Relaxed structures from a DFT study of Ge on Ta's site in Ta3N5 (Cmcm)

They can include metastable forms and reference structures, such as a clean host or a free molecule. Learned potentials proposed many of the starting structures, and made any amorphous part.

A periodic cell (GeN50Ta29, charge +2, atomic moments summing to 0.7 μB), relaxed in r2SCAN:
80
Lattice="0 -10.2616 0 0 0 10.2984 -9.6807 -5.1308 0" pbc="T T T"
Ta -7.719 -11.63 0.606
Ta -3.866 -11.616 0.632
Ta -9.675 -6.634 0.593
Ta -5.805 -6.491 0.626
Ta -1.949 -6.501 0.611
N -9.679 -12.372 0.681
N -5.808 -12.215 0.761
N -7.734 -7.098 0.792
N -3.868 -7.088 0.762
N -1.944 -1.97 0.787
N -7.771 -9.786 1.214
N -3.864 -9.762 1.234
N -1.909 -4.653 1.213
N -5.82 -4.633 1.23
N -0.001 -10.022 1.837
N -7.759 -12.604 2.585
Ta -7.749 -8.28 2.583
Ta -3.881 -8.226 2.582
Ta -0.002 -8.111 2.595
N -5.789 -7.579 2.583
N -1.919 -7.455 2.584
Ta -5.815 -3.098 2.582
Ta -1.944 -3.149 2.579
N -0.001 -2.532 2.569
N -3.892 -2.444 2.583
N -9.678 -15.168 3.208
N -7.821 -9.803 3.946
N -3.849 -9.771 3.923
N -1.849 -4.668 3.946
N -5.822 -4.638 3.925
N -5.821 -12.221 4.411
N -7.734 -7.099 4.356
N -3.859 -7.093 4.406
N -1.942 -1.969 4.363
Ta -3.865 -11.628 4.521
N -0.003 -7.349 4.542
Ta -5.808 -6.495 4.532
Ta -7.728 -11.659 4.571
Ta -9.678 -6.583 4.555
Ta -1.948 -6.526 4.564
Ta -7.729 -8.878 5.764
Ta -3.849 -8.899 5.764
Ta -5.822 -3.766 5.767
Ta -1.949 -3.747 5.763
N -5.818 -8.28 5.917
N -9.675 -8.176 5.894
N -3.855 -3.156 5.914
Ge -9.68 -13.836 6.001
N -7.741 -13.438 5.976
N -1.935 -8.307 5.979
N -9.679 -5.452 6.196
N -7.692 -10.717 6.387
N -3.855 -10.739 6.366
N -5.819 -5.608 6.372
N -2.005 -5.587 6.386
N -5.754 -12.91 7.722
Ta -7.604 -12.236 7.715
Ta -3.819 -12.24 7.719
N -7.792 -7.763 7.725
N -3.92 -7.792 7.732
N -0.001 -7.786 7.705
Ta -5.843 -7.116 7.718
Ta -2.063 -7.104 7.716
Ta -9.672 -6.974 7.693
N -1.88 -2.624 7.722
N -7.743 -10.723 9.073
N -3.866 -10.732 9.086
N -5.797 -5.602 9.085
N -1.933 -5.591 9.073
N 0 -0.381 9.21
Ta -0.003 -8.704 9.44
N -7.709 -13.416 9.51
N -5.829 -8.28 9.538
N -1.967 -8.281 9.514
N -9.678 -8.204 9.533
N -3.85 -3.153 9.534
Ta -7.744 -8.882 9.673
Ta -3.9 -8.886 9.69
Ta -5.785 -3.758 9.691
Ta -1.945 -3.75 9.673

A periodic cell (GeN50Ta29, charge -3), relaxed in r2SCAN:
80
Lattice="0 -10.2616 0 0 0 10.2984 -9.6807 -5.1308 0" pbc="T T T"
Ta -7.734 -11.619 0.624
Ta -3.862 -11.642 0.611
Ta -5.806 -6.498 0.606
Ta -1.917 -6.504 0.61
Ta -0.004 -1.356 0.633
N 0 -7.094 0.745
N -5.805 -12.227 0.753
N -7.74 -7.084 0.759
N -3.872 -7.094 0.759
N -1.938 -1.962 0.777
N -9.654 -14.908 1.243
N -7.71 -9.773 1.229
N -3.886 -9.78 1.22
N -1.951 -4.651 1.235
N -5.783 -4.642 1.215
N -7.737 -12.696 2.563
Ta -0.011 -8.253 2.621
Ta -7.753 -8.246 2.566
Ta -3.883 -8.239 2.57
N -9.679 -7.575 2.565
N -5.807 -7.553 2.566
N -1.944 -7.58 2.564
Ta -5.83 -3.116 2.57
Ta -1.949 -3.122 2.604
N -3.878 -2.42 2.579
N -7.74 -9.778 3.915
N -3.885 -9.781 3.912
N -5.821 -4.655 3.908
N -1.974 -4.644 3.934
N -9.668 -14.863 3.974
N 0 -6.977 4.302
N -5.815 -12.236 4.395
N -7.735 -7.092 4.372
N -3.874 -7.107 4.379
N -1.935 -1.954 4.386
Ta -3.874 -11.625 4.524
Ta -9.674 -6.463 4.532
Ta -5.805 -6.503 4.536
Ta -1.904 -6.514 4.547
Ta -7.77 -11.645 4.553
Ta -7.755 -8.895 5.732
Ta -5.847 -3.745 5.748
Ta -3.822 -8.873 5.767
Ta -1.936 -3.761 5.796
N -7.794 -13.435 5.916
Ge -0.002 -8.983 5.864
N -9.673 -8.324 5.875
N -5.804 -8.295 5.902
N -1.888 -8.301 5.893
N -3.881 -3.165 5.886
N -7.712 -10.747 6.382
N -3.823 -10.741 6.375
N -9.65 -5.667 6.383
N -5.801 -5.607 6.375
N -1.94 -5.617 6.386
N -5.798 -12.976 7.721
Ta -7.734 -12.304 7.688
Ta -3.865 -12.284 7.706
N -0.001 -7.91 7.719
N -7.749 -7.835 7.724
N -3.869 -7.828 7.725
Ta -5.807 -7.164 7.693
Ta -1.916 -7.171 7.72
Ta -9.676 -7.114 7.705
N -1.932 -2.725 7.718
N -7.798 -10.747 9.079
N -3.883 -10.744 9.064
N -5.809 -5.612 9.06
N -1.9 -5.612 9.072
N -0.059 -0.484 9.088
N -7.736 -13.425 9.55
N -5.808 -8.289 9.544
N -3.862 -3.15 9.549
Ta -7.77 -8.894 9.643
N -1.947 -8.29 9.557
N -0.001 -3.158 9.569
Ta -9.675 -13.996 9.665
Ta -3.89 -8.893 9.678
Ta -5.805 -3.757 9.652
Ta -1.932 -3.762 9.693

A periodic cell (GeN50Ta29, charge +3), relaxed in r2SCAN:
80
Lattice="0 -10.2616 0 0 0 10.2984 -9.6807 -5.1308 0" pbc="T T T"
Ta -7.704 -11.651 0.618
Ta -3.88 -11.63 0.632
Ta -5.794 -6.504 0.636
Ta -1.966 -6.52 0.624
N -9.679 -12.248 0.73
Ta -9.677 -6.515 0.663
N -5.809 -12.251 0.774
N -7.746 -7.111 0.77
N -3.869 -7.119 0.77
N -1.937 -1.98 0.772
N -7.693 -9.812 1.243
N -3.847 -9.79 1.243
N -0.004 -9.781 1.222
N -5.833 -4.66 1.241
N -1.996 -4.678 1.243
Ta -7.66 -8.308 2.549
Ta -0.005 -8.176 2.462
Ta -2.035 -3.175 2.548
N -0.001 -2.538 2.515
N -7.762 -12.688 2.587
Ta -3.865 -8.268 2.587
N -5.779 -7.598 2.571
N -1.918 -7.547 2.58
Ta -5.835 -3.143 2.59
N -3.905 -2.468 2.582
N -9.675 -15.099 3.864
N -3.855 -9.787 3.942
N -5.839 -4.659 3.945
N -7.748 -9.782 3.955
N -1.909 -4.647 3.954
N -5.82 -12.239 4.401
N -0.002 -7.203 4.431
N -7.713 -7.115 4.357
N -3.86 -7.108 4.391
Ta -9.679 -6.861 4.354
N -1.965 -1.976 4.366
Ta -7.712 -11.63 4.548
Ta -3.889 -11.64 4.545
Ta -1.962 -6.495 4.544
Ta -5.787 -6.512 4.558
N -9.675 -15.18 5.131
Ta -7.705 -8.889 5.802
Ta -3.831 -8.909 5.779
Ta -5.847 -3.775 5.783
Ta -1.976 -3.757 5.802
N -5.796 -8.295 5.929
N -3.878 -3.17 5.924
N -7.745 -13.403 5.967
N -1.935 -8.274 5.968
Ge -0.001 -8.342 5.96
N -9.674 -8.15 5.958
N -3.851 -10.757 6.383
N -7.747 -10.727 6.391
N -5.822 -5.626 6.388
N -1.958 -5.596 6.389
N -5.786 -12.955 7.742
Ta -3.865 -12.272 7.735
N 0 -7.767 7.742
Ta -5.799 -7.145 7.739
Ta -7.645 -12.246 7.761
N -7.727 -7.854 7.773
N -3.888 -7.825 7.753
Ta -2.02 -7.113 7.764
N -1.945 -2.712 7.764
Ta -9.674 -7.308 7.953
N -9.679 -5.643 8.986
N -3.87 -10.758 9.094
N -7.673 -10.742 9.096
N -5.809 -5.628 9.093
N -1.993 -5.609 9.096
N -7.751 -13.427 9.534
N -1.925 -8.295 9.539
Ta -0.002 -8.888 9.623
N -5.782 -8.302 9.569
N -3.896 -3.172 9.56
N 0.001 -3.227 9.578
Ta -7.662 -8.906 9.706
Ta -3.861 -8.911 9.698
Ta -5.821 -3.785 9.698
Ta -2.022 -3.775 9.711

A periodic cell (GeN50Ta29, charge +3), relaxed in r2SCAN:
80
Lattice="0 -10.2616 0 0 0 10.2984 -9.6807 -5.1308 0" pbc="T T T"
Ta -7.74 -11.593 0.636
Ta -3.892 -11.636 0.623
Ta -9.656 -6.527 0.617
Ta -5.798 -6.487 0.625
N -0.01 -7.073 0.75
Ta -1.975 -6.48 0.691
N -5.827 -12.225 0.773
N -7.73 -7.109 0.777
N -3.891 -7.083 0.781
N -1.94 -1.959 0.757
N -7.737 -9.762 1.238
N -3.878 -9.773 1.22
N -5.831 -4.636 1.229
N -1.933 -4.617 1.241
N -9.619 -14.922 1.256
Ta -0.008 -8.248 2.455
N -1.963 -7.525 2.536
N -7.774 -12.684 2.597
Ta -3.897 -8.28 2.594
Ta -7.774 -8.25 2.604
N -5.809 -7.577 2.608
Ta -5.83 -3.103 2.571
Ta -1.964 -3.075 2.579
N -3.895 -2.41 2.584
N -0.017 -2.364 2.589
N -7.891 -9.827 3.924
N -3.909 -9.8 3.915
N -5.774 -4.652 3.923
N -1.969 -4.636 3.888
N -0.408 -9.631 4.005
N -5.846 -12.247 4.433
N -0.098 -7.307 4.438
N -7.77 -7.075 4.389
Ta -1.971 -6.442 4.405
N -1.962 -2.032 4.432
Ta -3.883 -11.632 4.546
N -3.841 -7.178 4.489
Ta -5.842 -6.486 4.493
Ta -0.054 -1.309 4.526
Ta -7.767 -11.713 4.564
N -0.721 -8.56 4.936
Ta -7.852 -8.927 5.736
Ta -4.084 -8.876 5.764
Ta -5.794 -3.792 5.785
Ta -1.962 -3.771 5.802
N -5.887 -8.408 5.904
N -3.872 -3.187 5.933
N -0.044 -3.086 5.88
N -7.723 -13.44 5.967
N -1.886 -5.735 6.283
Ge -9.346 -14.166 6.414
N -7.816 -10.752 6.372
N -3.824 -10.74 6.372
N -9.585 -5.669 6.388
N -5.845 -5.656 6.354
N -3.766 -7.81 7.548
N -5.787 -12.898 7.736
Ta -3.846 -12.247 7.724
N -7.735 -7.829 7.723
Ta -9.668 -7.153 7.738
Ta -5.817 -7.134 7.747
N -1.929 -2.741 7.73
Ta -7.654 -12.201 7.78
N -0.053 -7.802 7.756
Ta -1.94 -6.968 7.865
N -7.702 -10.709 9.092
N -3.841 -10.733 9.08
N -5.799 -5.607 9.071
N -1.98 -5.558 9.106
N -0.029 -0.457 9.075
N -7.758 -13.419 9.518
N -5.766 -8.271 9.505
N -9.666 -8.265 9.566
N -1.948 -8.261 9.58
N -3.883 -3.14 9.557
Ta -3.847 -8.905 9.715
Ta -0.014 -8.884 9.709
Ta -7.721 -8.848 9.693
Ta -5.819 -3.749 9.694
Ta -1.954 -3.679 9.73

A periodic cell (GeN50Ta29, charge -1), relaxed in r2SCAN:
80
Lattice="0 -10.2616 0 0 0 10.2984 -9.6807 -5.1308 0" pbc="T T T"
Ta -7.746 -11.629 0.637
Ta -3.87 -11.633 0.614
Ta -9.674 -6.495 0.634
Ta -5.796 -6.503 0.615
Ta -1.918 -6.502 0.641
N -9.677 -12.225 0.761
N -5.805 -12.231 0.757
N -7.737 -7.101 0.756
N -3.869 -7.101 0.757
N -1.938 -1.969 0.759
N -7.736 -9.773 1.232
N -3.877 -9.781 1.221
N -5.805 -4.648 1.22
N -1.94 -4.643 1.232
N -9.679 -14.92 1.258
N -7.73 -12.704 2.561
Ta -0.009 -8.256 2.635
Ta -7.742 -8.239 2.586
Ta -3.874 -8.246 2.58
N -9.679 -7.55 2.589
N -5.802 -7.55 2.572
N -1.948 -7.577 2.565
Ta -5.823 -3.115 2.585
Ta -1.953 -3.109 2.592
N -3.877 -2.419 2.574
N -7.691 -9.758 3.93
N -3.864 -9.784 3.923
N -5.804 -4.652 3.923
N -1.978 -4.628 3.929
N -9.673 -14.827 4.033
N -9.679 -12.046 4.247
N -5.819 -12.245 4.399
N -7.733 -7.081 4.382
N -3.858 -7.113 4.396
N -1.94 -1.954 4.386
Ta -7.78 -11.629 4.538
Ta -3.879 -11.636 4.535
Ta -9.673 -6.466 4.524
Ta -5.79 -6.503 4.538
Ta -1.895 -6.495 4.543
Ta -7.724 -8.882 5.763
Ta -3.795 -8.887 5.761
Ta -5.875 -3.754 5.765
Ta -1.946 -3.749 5.767
N -7.842 -13.427 5.889
Ge -0.003 -8.988 5.902
N -9.673 -8.259 5.887
N -5.776 -8.296 5.913
N -1.827 -8.297 5.888
N -3.892 -3.168 5.912
N -7.744 -10.732 6.378
N -3.832 -10.741 6.374
N -5.839 -5.609 6.376
N -1.929 -5.602 6.381
N 0.001 -0.508 6.406
N -9.679 -13.008 7.743
N -5.834 -12.946 7.695
Ta -7.755 -12.272 7.729
Ta -3.864 -12.286 7.712
N -7.729 -7.832 7.728
N -3.832 -7.825 7.704
Ta -5.791 -7.157 7.713
Ta -9.669 -7.118 7.704
Ta -1.899 -7.138 7.744
N -1.934 -2.696 7.724
N -7.762 -10.744 9.077
N -3.871 -10.744 9.066
N -9.673 -5.61 9.096
N -5.796 -5.613 9.067
N -1.914 -5.611 9.081
N -7.738 -13.42 9.548
N -9.677 -8.3 9.549
N -5.795 -8.292 9.526
N -3.876 -3.162 9.523
N -1.933 -8.289 9.555
Ta -9.678 -14.017 9.692
Ta -7.752 -8.887 9.679
Ta -3.865 -8.893 9.682
Ta -5.814 -3.763 9.685
Ta -1.928 -3.755 9.687

A periodic cell (GeN100Ta59, charge -1), relaxed in r2SCAN:
160
Lattice="5.8084 -5.1308 10.2984 5.8084 -5.1308 -10.2984 13.553 5.1308 0" pbc="T T T"
Ta 15.491 -1.365 -9.683
N 13.554 -1.965 -9.539
N 5.804 -4.652 -9.064
Ta 9.668 -3.109 -7.719
Ta 13.543 -3.104 -7.721
N 11.61 -2.417 -7.722
N 15.484 -2.429 -7.725
N 9.653 -4.649 -6.375
N 13.536 -4.642 -6.374
N 15.514 0.479 -6.375
N 5.809 -4.583 -6.306
N 9.66 -1.986 -5.897
N 13.543 -1.965 -5.903
N 17.42 -1.967 -5.922
N 21.3 -1.969 -5.922
Ta 9.675 -6.496 -5.764
Ta 7.707 -1.364 -5.767
Ta 11.594 -1.376 -5.762
Ta 15.488 -1.369 -5.766
Ta 19.36 -1.352 -5.789
Ge 5.81 -3.877 -4.482
Ta 9.599 -3.758 -4.531
Ta 13.529 -3.754 -4.528
Ta 17.424 -3.75 -4.534
Ta 15.575 1.372 -4.534
N 4.002 -3.169 -4.405
N 7.618 -3.167 -4.405
N 11.583 -3.176 -4.391
N 15.483 -3.162 -4.391
N 19.361 -3.131 -4.412
N 13.589 1.95 -4.387
N 9.636 -5.61 -3.923
N 13.543 -5.607 -3.92
N 7.755 -0.479 -3.921
N 11.614 -0.486 -3.922
N 15.534 -0.48 -3.924
N 19.364 -0.511 -3.913
N 11.613 -7.828 -2.571
Ta 9.675 -7.149 -2.57
Ta 13.552 -7.146 -2.57
N 9.645 -2.706 -2.599
N 13.545 -2.692 -2.582
N 17.428 -2.705 -2.576
N 21.293 -2.707 -2.574
Ta 3.914 -2.01 -2.563
Ta 7.715 -2.009 -2.565
Ta 11.6 -2.03 -2.589
Ta 15.497 -2.02 -2.579
Ta 19.363 -1.979 -2.595
N 11.634 2.436 -2.579
N 15.531 2.422 -2.598
Ta 13.582 3.102 -2.583
N 5.812 -2.691 -2.5
N 9.674 -5.612 -1.225
N 13.553 -5.608 -1.225
N 17.429 -5.607 -1.225
N 21.301 -5.612 -1.226
N 3.896 -0.476 -1.218
N 7.727 -0.474 -1.217
N 11.61 -0.484 -1.233
N 15.499 -0.484 -1.229
N 19.364 -0.475 -1.213
N 9.677 -8.291 -0.759
N 13.554 -8.291 -0.76
N 11.607 -3.157 -0.772
N 15.486 -3.158 -0.765
N 19.359 -3.155 -0.75
N 9.688 1.968 -0.767
N 13.567 1.968 -0.772
N 3.872 -3.154 -0.739
N 7.75 -3.152 -0.738
Ta 11.615 -8.89 -0.605
Ta 5.812 -3.751 -0.627
Ta 9.672 -3.763 -0.613
Ta 13.549 -3.757 -0.619
Ta 17.434 -3.753 -0.62
Ta 21.286 -3.755 -0.62
Ta 7.747 1.377 -0.616
Ta 11.626 1.367 -0.626
Ta 15.502 1.367 -0.619
Ta 9.684 -6.503 0.626
Ta 13.546 -6.5 0.625
Ta 17.423 -6.491 0.618
Ta 3.876 -1.363 0.625
Ta 7.746 -1.363 0.627
Ta 11.616 -1.366 0.614
Ta 15.49 -1.369 0.616
Ta 19.363 -1.359 0.623
Ta 13.557 3.768 0.614
N 11.616 -7.097 0.753
N 15.491 -7.096 0.756
N 5.811 -1.963 0.773
N 9.682 -1.962 0.766
N 13.553 -1.966 0.757
N 17.426 -1.968 0.765
N 21.294 -1.971 0.76
N 11.62 3.161 0.755
N 15.492 3.165 0.763
N 5.81 -4.647 1.244
N 9.682 -4.646 1.226
N 13.544 -4.643 1.223
N 17.424 -4.643 1.229
N 21.293 -4.649 1.227
N 3.871 0.49 1.23
N 7.749 0.493 1.23
N 11.626 0.486 1.22
N 15.489 0.483 1.223
Ta 11.613 -8.242 2.611
N 9.67 -7.563 2.559
N 13.562 -7.559 2.558
Ta 5.809 -3.119 2.577
Ta 9.678 -3.109 2.584
Ta 13.552 -3.11 2.581
Ta 17.426 -3.11 2.58
Ta 21.303 -3.115 2.578
N 3.875 -2.433 2.576
N 7.745 -2.423 2.581
N 11.618 -2.425 2.577
N 15.491 -2.422 2.578
N 19.364 -2.428 2.583
Ta 11.611 2.024 2.571
Ta 15.49 2.021 2.573
N 13.552 2.708 2.573
N 5.825 -4.653 3.935
N 17.418 -4.65 3.927
N 9.655 -4.629 3.929
N 13.58 -4.629 3.926
N 11.615 0.486 3.92
N 15.496 0.484 3.922
N 11.617 -6.944 4.253
N 5.804 -1.968 4.396
N 9.68 -1.954 4.393
N 13.559 -1.957 4.391
N 17.439 -1.971 4.399
N 21.32 -1.99 4.402
Ta 9.718 -6.496 4.532
Ta 7.739 -1.362 4.536
Ta 11.619 -1.363 4.532
Ta 15.499 -1.367 4.535
Ta 19.385 -1.38 4.539
Ta 5.813 -3.765 5.772
Ta 9.682 -3.761 5.767
Ta 13.566 -3.761 5.765
Ta 17.45 -3.761 5.769
Ta 15.489 1.377 5.767
N 3.873 -3.162 5.91
N 7.745 -3.154 5.915
N 11.622 -3.159 5.913
N 15.502 -3.157 5.913
N 9.678 -5.611 6.378
N 11.63 -0.473 6.373
N 15.487 -0.475 6.376
N 19.377 -0.488 6.382
N 9.683 -2.689 7.727
N 13.561 -2.691 7.724
Ta 11.625 -2.012 7.722
Ta 15.502 -2.016 7.722
N 19.376 -0.482 9.072
N 11.62 -3.154 9.534
Ta 9.684 -3.754 9.684

A periodic cell (GeN100Ta59, charge +1), relaxed in r2SCAN:
160
Lattice="5.8084 -5.1308 10.2984 5.8084 -5.1308 -10.2984 13.553 5.1308 0" pbc="T T T"
Ta 15.486 -1.376 -9.691
N 13.543 -1.956 -9.554
N 5.822 -4.655 -9.072
N 15.468 -2.433 -7.76
Ta 9.664 -3.108 -7.729
Ta 13.533 -3.11 -7.737
N 11.605 -2.417 -7.733
N 5.81 -4.752 -6.479
N 9.662 -4.64 -6.384
N 13.539 -4.638 -6.388
N 15.502 0.493 -6.39
N 17.39 -2.018 -5.965
N 21.337 -2.017 -5.966
N 9.688 -1.953 -5.917
N 13.557 -1.962 -5.924
Ta 19.362 -1.544 -5.944
Ta 9.681 -6.492 -5.782
N 5.806 -2.052 -5.827
Ta 7.781 -1.355 -5.774
Ta 11.626 -1.356 -5.776
Ta 15.49 -1.362 -5.784
N 5.805 -4.973 -5.037
Ta 9.651 -3.753 -4.541
Ta 13.54 -3.752 -4.546
Ta 17.418 -3.728 -4.548
Ta 15.521 1.375 -4.546
Ge 5.809 -3.288 -4.363
N 15.496 -3.164 -4.397
N 3.841 -3.091 -4.357
N 7.774 -3.093 -4.355
N 11.613 -3.147 -4.404
N 19.365 -2.964 -4.36
N 13.559 1.988 -4.402
N 9.667 -5.613 -3.941
N 13.543 -5.603 -3.94
N 11.633 -0.467 -3.939
N 15.515 -0.482 -3.943
N 7.8 -0.442 -3.929
N 11.621 -7.834 -2.589
Ta 9.699 -7.136 -2.579
Ta 13.557 -7.135 -2.59
N 9.713 -2.678 -2.572
N 13.559 -2.699 -2.589
N 17.409 -2.705 -2.558
N 21.324 -2.703 -2.558
N 5.809 -2.624 -2.6
Ta 3.79 -1.972 -2.57
Ta 7.834 -1.971 -2.57
Ta 11.64 -2.002 -2.597
Ta 15.486 -2.01 -2.587
N 11.61 2.438 -2.588
N 15.459 2.45 -2.57
Ta 13.533 3.128 -2.593
Ta 19.368 -2.15 -2.378
N 19.367 -0.491 -1.359
N 9.694 -5.61 -1.232
N 13.543 -5.61 -1.237
N 17.386 -5.611 -1.233
N 21.33 -5.607 -1.238
N 3.852 -0.457 -1.227
N 7.775 -0.456 -1.225
N 11.629 -0.477 -1.244
N 15.477 -0.483 -1.239
N 9.709 -8.289 -0.759
N 13.557 -8.275 -0.772
N 3.874 -3.158 -0.796
N 7.749 -3.155 -0.794
N 11.616 -3.152 -0.773
N 15.468 -3.162 -0.761
N 19.366 -3.221 -0.754
N 9.676 1.987 -0.775
N 13.548 1.97 -0.773
Ta 5.812 -3.742 -0.678
Ta 11.642 -8.885 -0.617
Ta 9.685 -3.76 -0.626
Ta 13.532 -3.769 -0.627
Ta 17.355 -3.784 -0.609
Ta 21.377 -3.781 -0.609
Ta 7.743 1.394 -0.627
Ta 11.612 1.372 -0.644
Ta 15.486 1.37 -0.64
Ta 9.696 -6.488 0.627
Ta 13.543 -6.493 0.622
Ta 17.413 -6.507 0.617
Ta 3.881 -1.354 0.602
Ta 7.746 -1.355 0.606
Ta 11.612 -1.373 0.597
Ta 15.484 -1.375 0.606
Ta 19.368 -1.375 0.647
Ta 13.556 3.758 0.588
N 5.816 -1.994 0.707
N 9.677 -1.965 0.745
N 17.43 -1.967 0.733
N 21.305 -1.965 0.734
N 11.615 3.166 0.739
N 15.5 3.166 0.733
N 11.62 -7.107 0.758
N 15.479 -7.101 0.754
N 13.549 -1.958 0.75
N 5.816 -4.652 1.152
N 9.682 -4.636 1.217
N 13.54 -4.638 1.215
N 17.401 -4.649 1.222
N 21.324 -4.65 1.221
N 3.884 0.49 1.221
N 7.72 0.492 1.216
N 11.579 0.478 1.199
N 15.523 0.477 1.202
N 3.899 -2.433 2.531
N 19.369 -2.403 2.533
Ta 11.571 1.999 2.525
Ta 15.536 2.002 2.525
N 13.557 2.64 2.497
Ta 11.619 -8.283 2.584
N 9.684 -7.515 2.573
N 13.549 -7.517 2.578
Ta 5.819 -3.115 2.552
Ta 9.682 -3.097 2.565
Ta 13.544 -3.101 2.563
Ta 17.416 -3.103 2.562
Ta 21.315 -3.106 2.562
N 7.742 -2.42 2.554
N 11.615 -2.418 2.562
N 15.49 -2.425 2.558
N 5.812 -4.642 3.892
N 9.704 -4.634 3.91
N 13.527 -4.635 3.911
N 17.436 -4.634 3.908
N 11.623 0.491 3.914
N 15.493 0.491 3.914
N 5.804 -1.97 4.357
N 17.427 -1.957 4.365
N 21.288 -1.958 4.369
N 9.679 -1.942 4.369
N 13.555 -1.947 4.365
Ta 9.643 -6.486 4.522
Ta 7.743 -1.357 4.517
Ta 11.62 -1.35 4.524
Ta 15.483 -1.352 4.524
Ta 19.353 -1.358 4.526
Ta 5.814 -3.747 5.743
Ta 9.681 -3.743 5.751
Ta 13.558 -3.742 5.751
Ta 17.436 -3.748 5.75
Ta 15.502 1.403 5.75
N 3.87 -3.162 5.902
N 7.741 -3.144 5.888
N 11.617 -3.144 5.896
N 15.496 -3.139 5.893
N 9.628 -5.574 6.368
N 11.661 -0.454 6.368
N 15.446 -0.454 6.365
N 19.352 -0.467 6.355
N 9.678 -2.681 7.71
N 13.551 -2.678 7.712
Ta 11.617 -2.003 7.703
Ta 15.483 -2.004 7.703
N 19.364 -0.474 9.061
N 11.614 -3.145 9.523
Ta 9.682 -3.736 9.676

A periodic cell (GeN100Ta59, charge +3), relaxed in r2SCAN:
160
Lattice="5.8084 -5.1308 10.2984 5.8084 -5.1308 -10.2984 13.553 5.1308 0" pbc="T T T"
Ta 15.462 -1.362 -9.667
N 13.536 -1.969 -9.528
N 5.806 -4.939 -8.389
Ta 9.682 -3.087 -7.716
Ta 13.539 -3.114 -7.718
N 11.595 -2.421 -7.711
N 15.457 -2.426 -7.721
N 5.805 -4.945 -7.132
N 13.544 -4.654 -6.376
N 9.67 -4.639 -6.383
N 15.502 0.496 -6.373
N 21.32 -1.962 -5.951
N 9.658 -1.972 -5.881
N 13.538 -1.973 -5.902
N 17.398 -1.965 -5.945
Ta 9.694 -6.49 -5.8
N 5.801 -2.229 -5.754
Ta 11.614 -1.37 -5.751
Ta 15.468 -1.362 -5.784
Ta 19.356 -1.569 -5.687
Ta 7.75 -1.406 -5.702
Ta 9.645 -3.767 -4.524
Ta 13.535 -3.761 -4.537
Ta 17.383 -3.783 -4.528
Ta 15.525 1.351 -4.511
N 11.609 -3.161 -4.386
N 15.483 -3.169 -4.398
N 19.361 -3.126 -4.423
N 13.56 2.001 -4.352
N 3.876 -3.202 -4.314
N 7.732 -3.197 -4.328
Ge 5.807 -3.616 -4.237
N 19.352 -0.364 -4.158
N 9.672 -5.622 -3.945
N 13.579 -5.617 -3.936
N 7.802 -0.486 -3.898
N 11.631 -0.482 -3.913
N 15.466 -0.495 -3.927
N 11.617 -7.81 -2.597
Ta 9.599 -7.111 -2.61
Ta 13.638 -7.123 -2.608
N 5.811 -2.686 -2.558
N 9.7 -2.703 -2.559
N 13.563 -2.72 -2.573
N 17.438 -2.671 -2.603
N 21.261 -2.642 -2.612
Ta 11.635 -2.03 -2.583
Ta 15.494 -2.021 -2.584
Ta 19.34 -1.911 -2.57
Ta 13.542 3.16 -2.61
Ta 3.824 -1.997 -2.535
Ta 7.803 -2.009 -2.536
N 11.624 2.446 -2.547
N 15.464 2.463 -2.535
N 19.358 -0.433 -1.266
N 9.663 -5.612 -1.233
N 13.581 -5.615 -1.232
N 17.439 -5.605 -1.223
N 21.253 -5.61 -1.219
N 3.909 -0.478 -1.198
N 7.76 -0.483 -1.201
N 11.608 -0.497 -1.227
N 15.504 -0.492 -1.231
Ta 11.615 -8.75 -0.884
N 9.646 -8.312 -0.798
N 13.572 -8.312 -0.784
N 11.631 -3.164 -0.757
N 15.504 -3.157 -0.761
N 19.358 -3.107 -0.818
N 3.877 -3.155 -0.738
N 7.763 -3.158 -0.742
N 13.55 1.947 -0.721
N 9.67 1.975 -0.747
Ta 9.7 -3.759 -0.606
Ta 13.563 -3.76 -0.621
Ta 17.433 -3.754 -0.622
Ta 21.276 -3.764 -0.623
Ta 5.826 -3.721 -0.615
Ta 11.564 1.329 -0.626
Ta 15.533 1.331 -0.616
Ta 7.736 1.367 -0.605
Ta 13.545 3.502 0.538
Ta 9.663 -6.512 0.586
Ta 13.564 -6.509 0.589
Ta 17.425 -6.488 0.617
Ta 7.77 -1.368 0.642
Ta 11.627 -1.389 0.629
Ta 15.495 -1.392 0.626
Ta 19.359 -1.364 0.61
N 11.61 -7.252 0.674
Ta 3.889 -1.356 0.651
N 15.48 -7.091 0.762
N 5.829 -1.972 0.769
N 9.698 -1.999 0.776
N 13.564 -1.992 0.769
N 17.44 -1.971 0.766
N 21.296 -1.962 0.754
N 11.584 3.175 0.791
N 15.512 3.178 0.796
N 5.815 -4.653 1.216
N 9.721 -4.68 1.229
N 13.526 -4.674 1.225
N 17.447 -4.636 1.221
N 21.286 -4.626 1.223
N 3.863 0.501 1.241
N 7.749 0.483 1.237
N 11.579 0.469 1.214
N 15.526 0.468 1.216
Ta 11.613 -8.081 2.601
N 9.689 -7.504 2.581
N 13.531 -7.499 2.584
Ta 13.549 -3.151 2.585
Ta 5.825 -3.128 2.562
Ta 9.702 -3.15 2.585
Ta 17.429 -3.12 2.581
Ta 21.292 -3.093 2.58
N 7.765 -2.457 2.581
N 15.497 -2.452 2.58
N 3.903 -2.435 2.574
N 11.63 -2.445 2.583
N 19.377 -2.404 2.585
Ta 11.588 1.991 2.578
Ta 15.505 1.993 2.576
N 13.548 2.561 2.563
N 5.825 -4.666 3.931
N 9.772 -4.695 3.938
N 13.475 -4.687 3.94
N 17.429 -4.646 3.936
N 11.589 0.469 3.935
N 15.517 0.468 3.936
N 5.824 -1.982 4.387
N 9.694 -1.998 4.39
N 13.562 -1.99 4.392
N 17.437 -1.976 4.396
N 21.313 -1.977 4.42
Ta 7.764 -1.372 4.516
Ta 11.626 -1.387 4.531
Ta 15.493 -1.394 4.532
Ta 19.362 -1.393 4.547
Ta 9.669 -6.542 4.598
Ta 5.828 -3.749 5.71
Ta 9.702 -3.775 5.755
Ta 13.559 -3.774 5.771
Ta 17.432 -3.765 5.778
Ta 15.529 1.344 5.758
N 3.88 -3.174 5.911
N 7.758 -3.171 5.913
N 11.629 -3.167 5.924
N 15.5 -3.158 5.917
N 9.629 -5.616 6.398
N 11.63 -0.484 6.38
N 15.497 -0.481 6.383
N 19.36 -0.457 6.415
N 9.705 -2.683 7.721
N 13.563 -2.707 7.73
Ta 11.649 -2.012 7.731
Ta 15.489 -2.012 7.732
N 19.352 -0.434 9.263
N 11.62 -3.152 9.544
Ta 9.695 -3.759 9.69
